Relaxed structures: CO2

The crystal structure of CO2 was changed from Cmce to Pa-3 or Pbcn. The composition was held, and the atoms and the lattice relaxed within each structure's symmetry.

CO2 (Cmce), relaxed in optB88-vdW (VASP):
{"group": "Cmce", "cell": {"a": 5.312, "b": 4.774, "c": 6.45}, "sites": [["C", "4a", 0, 0, 0], ["O", "8f", 0, 0.1984, 0.8926]]}

CO2 (Cmce), relaxed in BEEF-vdW (VASP):
{"group": "Cmce", "cell": {"a": 5.68, "b": 5.022, "c": 6.755}, "sites": [["C", "4a", 0, 0, 0], ["O", "8f", 0, 0.1874, 0.8964]]}

CO2 (Pa-3), relaxed in optB88-vdW (VASP):
{"group": "Pa-3", "cell": {"a": 5.468}, "sites": [["C", "4a", 0, 0, 0], ["O", "8c", 0.1238, 0.1238, 0.1238]]}

CO2 (Pbcn), relaxed in optB88-vdW (VASP):
{"group": "Pbcn", "cell": {"a": 4.694, "b": 6.163, "c": 5.73}, "sites": [["C", "4c", 0, 0.3547, 0.75], ["O", "8d", 0.2089, 0.3558, 0.8625]]}
